MgZrNi2Bi2 (I-42d)

The starting structure is a calculated one from the Open Quantum Materials Database.

Our DFT code relaxed the cell in r2SCAN, with our DFT code's soft PAW datasets, plane waves to 500 eV, Gaussian smearing of 0.02 eV. That geometry also served for the hybrid HSE12s (our DFT code). A copy was also relaxed with PBEsol (our DFT code) and the machine-learned potential PET-OMat-S.

Computing times, on virtual CPUs of a shared AMD EPYC server
Method | k-points | One run
r2SCAN (our DFT code) | 6×6×6 | 92 s on 2 CPUs
r2SCAN (VASP) | 6×6×6 | not given
PBEsol (our DFT code) | 6×6×6 | 1.7 min on 2 CPUs
r2SCAN+rVV10 (our DFT code) | 6×6×6 | 78 s on 1 CPU
HSE06 (our DFT code) | 4×4×4 | 2.6 min on 4 CPUs
HSE12s (our DFT code) | 4×4×4 | 80 s on 4 CPUs
PET-OMat-S | n/a | under 1 s on 1 CPU
One run is the wall time to compute the 12-atom cell from scratch, at fixed geometry with those k-points, plus any analysis of its bands, orbitals and charges, which differs between methods.

The properties listed below are for a state with no moment on Ni. Spin-orbit coupling is left out of the properties listed below, though the crystal holds Bi. HSE12s is a refit of the screened hybrid HSE06, with more exact exchange of half the range.

data_MgZrNi2Bi2
_symmetry_space_group_name_H-M 'I-42d'
_symmetry_Int_Tables_number 122
_cell_length_a 6.219
_cell_length_b 6.219
_cell_length_c 12.434
_cell_angle_alpha 90
_cell_angle_beta 90
_cell_angle_gamma 90
loop_
_atom_site_label
_atom_site_fract_x
_atom_site_fract_y
_atom_site_fract_z
Mg1 0 0 0
Ni1 0.2651 0.25 0.125
Zr1 0 0 0.5
Bi1 0 0 0.2447

At 0 K, PBEsol finds no imaginary vibration at the zone centre.

Property | r2SCAN | PBEsol | PET-OMat-S | HSE12s
Band gap (eV) | 0.28 | 0.18 | n/a | 0.15
Formation energy (eV/atom) | −0.416 | −0.404 | −0.339 | n/a
Volume per atom (Å³) | 20.04 | 19.70 | 20.42 | n/a
Bulk modulus (GPa) | n/a | 99 | 89 | n/a
Shear modulus (GPa) | n/a | 55 | 51 | n/a
Debye temperature from elasticity (K) | n/a | 302 | 291 | n/a
Highest TO phonon at Γ (cm⁻¹) | n/a | 236 | 230 | n/a

The r2SCAN gap is so narrow that the bands may be crossed or inverted.